Relaxed structures: HfZrNi2Ge4

In HfZrNi2Ge4, one Ni atom in 8 was replaced by Mn or Pt. All runs used one cell of 32 atoms, in which the atoms and the lattice relaxed.

HfZrNi2Ge4 (P4mm), relaxed in GAM (VASP):
{"group": "P4mm", "cell": {"a": 3.855, "c": 8.443}, "sites": [["Ge", "1a", 0, 0, 0.4323], ["Ge", "1b", 0.5, 0.5, 0.0698], ["Ge", "2c", 0, 0.5, 0.7556], ["Hf", "1a", 0, 0, 0.0103], ["Ni", "2c", 0, 0.5, 0.2505], ["Zr", "1b", 0.5, 0.5, 0.4984]]}

Mn substituting for Ni in HfZrNi2Ge4 (P4mm), 1 in 8, relaxed in r2SCAN (our DFT code):
32
Lattice="0 7.5873 0 -7.5801 0 0 3.7901 3.7936 8.891" pbc="T T T"
Hf -3.774 3.794 -0.001
Hf -0.016 3.794 -0.001
Hf -3.784 7.587 0.013
Hf -0.006 7.587 0.013
Ge -3.782 1.89 2.17
Ge -0.008 1.89 2.17
Ge -5.685 3.794 2.167
Ge -1.895 3.794 2.179
Ge -3.782 5.698 2.17
Ge -0.008 5.698 2.17
Ge -5.685 7.587 2.168
Ge -1.895 7.587 2.175
Zr -5.685 1.889 4.359
Zr -1.895 1.892 4.356
Zr -5.685 5.698 4.359
Zr -1.895 5.695 4.356
Ge -3.784 3.794 5.219
Ge -0.006 3.794 5.219
Ge -3.791 7.587 5.265
Ge 0.001 7.587 5.265
Ni 1.895 3.794 6.634
Ni -1.895 3.794 6.669
Ni -3.777 5.673 6.665
Ni -0.013 5.673 6.665
Ni -1.895 7.587 6.688
Mn 1.895 7.587 6.685
Ni -3.777 9.502 6.665
Ni -0.013 9.502 6.665
Ge -1.895 5.689 8.093
Ge 1.895 5.679 8.062
Ge -1.895 9.485 8.093
Ge 1.895 9.495 8.062

Mn substituting for Ni in HfZrNi2Ge4 (P4mm), 1 in 8, relaxed in PBEsol (our DFT code):
32
Lattice="0 7.5617 0 -7.5556 0 0 3.7778 3.7808 8.7599" pbc="T T T"
Ge -3.769 1.883 2.142
Ge -0.009 1.883 2.142
Ge -5.667 3.781 2.14
Ge -3.769 5.679 2.142
Ge -0.009 5.679 2.142
Ge -5.667 7.562 2.138
Ge -1.889 7.562 2.147
Ge -1.889 3.781 2.154
Zr -5.667 1.881 4.313
Zr -1.889 1.888 4.31
Zr -5.667 5.68 4.313
Zr -1.889 5.674 4.31
Ge -3.775 3.781 5.105
Ge -0.003 3.781 5.105
Ge -3.777 7.562 5.143
Ge -0.001 7.562 5.143
Ni 1.889 3.781 6.541
Ni -1.889 3.781 6.567
Ni -3.77 5.659 6.563
Ni -0.007 5.659 6.563
Ni -1.889 7.562 6.582
Mn 1.889 7.562 6.579
Ni -3.77 9.464 6.563
Ni -0.007 9.464 6.563
Ge -1.889 5.671 8.006
Ge 1.889 5.661 7.981
Ge -1.889 9.452 8.006
Ge 1.889 9.463 7.981
Hf 0.017 7.562 8.745
Hf 3.76 7.562 8.745
Hf 0.003 3.781 8.757
Hf 3.775 3.781 8.757

Mn substituting for Ni in HfZrNi2Ge4 (P4mm), 1 in 8, relaxed in GAM (VASP):
32
Lattice="0 7.6957 0 -7.6922 0 0 3.8461 3.8478 8.4746" pbc="T T T"
Ge -3.834 1.914 2.07
Ge -0.012 1.914 2.07
Ge -5.769 3.848 2.068
Ge -1.923 3.848 2.086
Ge -3.834 5.781 2.07
Ge -0.012 5.781 2.07
Ge -5.769 7.696 2.059
Ge -1.923 7.696 2.073
Zr -1.923 5.773 4.246
Zr 1.923 5.783 4.246
Zr -1.923 9.619 4.246
Zr 1.923 9.608 4.246
Ge -3.847 3.848 4.802
Ge 0.001 3.848 4.802
Ge -3.848 7.696 4.832
Ge 0.002 7.696 4.832
Ni 1.923 3.848 6.347
Ni -1.923 3.848 6.353
Ni -3.844 5.767 6.351
Ni -0.002 5.767 6.351
Ni -1.923 7.696 6.356
Mn 1.923 7.696 6.357
Ni -3.844 9.624 6.351
Ni -0.002 9.624 6.351
Ge -1.923 5.775 7.889
Ge 1.923 5.771 7.867
Ge -1.923 9.616 7.889
Ge 1.923 9.62 7.867
Hf -3.848 3.848 8.392
Hf 0.002 3.848 8.392
Hf -3.862 7.696 8.389
Hf 0.016 7.696 8.389

Mn substituting for Ni in HfZrNi2Ge4 (P4mm), 1 in 8, relaxed in HSE06 (our DFT code):
32
Lattice="0 7.6087 0 -7.6063 0 0 3.8032 3.8044 8.8066" pbc="T T T"
Ge -5.705 7.609 2.149
Ge -3.794 1.895 2.16
Ge -0.009 1.895 2.16
Ge -5.705 3.804 2.157
Ge -1.902 3.804 2.174
Ge -3.794 5.714 2.16
Ge -0.009 5.714 2.16
Ge -1.902 7.609 2.162
Zr -5.705 1.884 4.341
Zr -1.902 1.9 4.339
Zr -5.705 5.724 4.341
Zr -1.902 5.709 4.339
Ge -3.801 3.804 5.158
Ge -0.003 3.804 5.158
Ge -3.805 7.609 5.208
Ge 0.002 7.609 5.208
Ni -1.902 3.804 6.6
Ni 1.902 3.804 6.565
Ni -3.782 5.682 6.597
Ni -0.021 5.682 6.597
Ni -1.902 7.609 6.622
Mn 1.902 7.609 6.609
Ni -3.782 9.535 6.597
Ni -0.021 9.535 6.597
Ge -1.902 5.709 8.013
Ge 1.902 5.701 7.974
Ge -1.902 9.508 8.013
Ge 1.902 9.516 7.974
Hf 0.007 3.804 8.801
Hf 3.796 3.804 8.801
Hf 0.025 7.609 8.794
Hf 3.778 7.609 8.794

Pt substituting for Ni in HfZrNi2Ge4 (P4mm), 1 in 8, relaxed in r2SCAN (our DFT code):
32
Lattice="0 7.6098 0 -7.6101 0 0 3.8051 3.8049 8.9269" pbc="T T T"
Hf -3.813 3.805 0.019
Hf 0.008 3.805 0.019
Hf -7.562 7.61 0.034
Hf -3.853 7.61 0.034
Ge -3.81 1.906 2.18
Ge 0.005 1.906 2.18
Ge -5.708 3.805 2.18
Ge -1.903 3.805 2.162
Ge -3.81 5.703 2.18
Ge 0.005 5.703 2.18
Ge -5.708 7.61 2.196
Ge -1.903 7.61 2.178
Zr -1.903 1.944 4.348
Zr -1.903 5.666 4.348
Zr -5.708 1.906 4.365
Zr -5.708 5.703 4.365
Ge -3.72 7.61 5.181
Ge -0.085 7.61 5.181
Ge -3.811 3.805 5.28
Ge 0.006 3.805 5.28
Ni -1.903 3.805 6.692
Ni 1.903 3.805 6.699
Ni -3.815 5.715 6.694
Ni 0.01 5.715 6.694
Ni -1.903 7.61 6.687
Pt 1.903 7.61 6.69
Ni -3.815 9.505 6.694
Ni 0.01 9.505 6.694
Ge -1.903 5.714 8.092
Ge -1.903 9.506 8.092
Ge 1.903 5.622 8.195
Ge 1.903 9.598 8.195

Pt substituting for Ni in HfZrNi2Ge4 (P4mm), 1 in 8, relaxed in PBEsol (our DFT code):
32
Lattice="0 7.5813 0 -7.5836 0 0 3.7918 3.7906 8.7945" pbc="T T T"
Hf -7.577 3.791 0.002
Hf -3.798 3.791 0.002
Hf -7.535 7.581 0.015
Hf -3.84 7.581 0.015
Ge -1.896 3.791 2.138
Ge -3.797 1.9 2.153
Ge 0.006 1.9 2.153
Ge -5.688 3.791 2.152
Ge -3.797 5.682 2.153
Ge 0.006 5.682 2.153
Ge -5.688 7.581 2.167
Ge -1.896 7.581 2.151
Zr -5.688 1.9 4.32
Zr -1.896 1.938 4.304
Zr -1.896 5.643 4.304
Zr -5.688 5.682 4.32
Ge -3.711 7.581 5.051
Ge -0.081 7.581 5.051
Ge -3.801 3.791 5.159
Ge 0.009 3.791 5.159
Ni -1.896 3.791 6.59
Ni 1.896 3.791 6.604
Ni -3.803 5.694 6.591
Ni 0.011 5.694 6.591
Ni -1.896 7.581 6.577
Pt 1.896 7.581 6.587
Ni -3.803 9.469 6.591
Ni 0.011 9.469 6.591
Ge -1.896 5.696 8.007
Ge -1.896 9.467 8.007
Ge 1.896 5.606 8.121
Ge 1.896 9.556 8.121

Pt substituting for Ni in HfZrNi2Ge4 (P4mm), 1 in 8, relaxed in GAM (VASP):
32
Lattice="0 7.7135 0 -7.7149 0 0 3.8575 3.8568 8.5287" pbc="T T T"
Ge -3.863 1.933 2.085
Ge 0.006 1.933 2.085
Ge -5.786 3.857 2.085
Ge -1.929 3.857 2.073
Ge -3.863 5.781 2.085
Ge 0.006 5.781 2.085
Ge -5.786 7.714 2.095
Ge -1.929 7.714 2.084
Zr -5.786 1.943 4.251
Zr -1.929 1.965 4.255
Zr -1.929 5.748 4.255
Zr -5.786 5.771 4.251
Ge -3.804 7.714 4.741
Ge -0.054 7.714 4.741
Ge -3.87 3.857 4.872
Ge 0.012 3.857 4.872
Ni -1.929 3.857 6.39
Ni 1.929 3.857 6.422
Ni -3.867 5.794 6.392
Ni 0.01 5.794 6.392
Ni -1.929 7.714 6.366
Pt 1.929 7.714 6.393
Ni -3.867 9.633 6.392
Ni 0.01 9.633 6.392
Ge -1.929 5.796 7.903
Ge -1.929 9.631 7.903
Ge 1.929 5.73 8.036
Ge 1.929 9.697 8.036
Hf -3.816 3.857 8.461
Hf -0.041 3.857 8.461
Hf -3.84 7.714 8.468
Hf -0.018 7.714 8.468

Pt substituting for Ni in HfZrNi2Ge4 (P4mm), 1 in 8, relaxed in HSE06 (our DFT code):
32
Lattice="0 7.6499 0 -7.6464 0 0 3.8232 3.825 8.819" pbc="T T T"
Hf -7.588 7.65 0.017
Hf -3.881 7.65 0.017
Ge -1.912 3.825 2.142
Ge -3.829 1.917 2.163
Ge 0.006 1.917 2.163
Ge -5.735 3.825 2.163
Ge -3.829 5.733 2.163
Ge 0.006 5.733 2.163
Ge -5.735 7.65 2.183
Ge -1.912 7.65 2.163
Zr -5.735 1.916 4.344
Zr -1.912 1.963 4.321
Zr -5.735 5.734 4.344
Zr -1.912 5.687 4.321
Ge -3.733 7.65 5.106
Ge -0.09 7.65 5.106
Ge -3.824 3.825 5.226
Ge 0.001 3.825 5.226
Ni -1.912 3.825 6.606
Ni 1.912 3.825 6.612
Ni -3.853 5.763 6.607
Ni 0.03 5.763 6.607
Ni -1.912 7.65 6.598
Pt 1.912 7.65 6.609
Ni -3.853 9.536 6.607
Ni 0.03 9.536 6.607
Ge -1.912 5.739 7.967
Ge -1.912 9.56 7.967
Ge 1.912 5.641 8.093
Ge 1.912 9.659 8.093
Hf -3.815 7.65 8.814
Hf -0.009 7.65 8.814
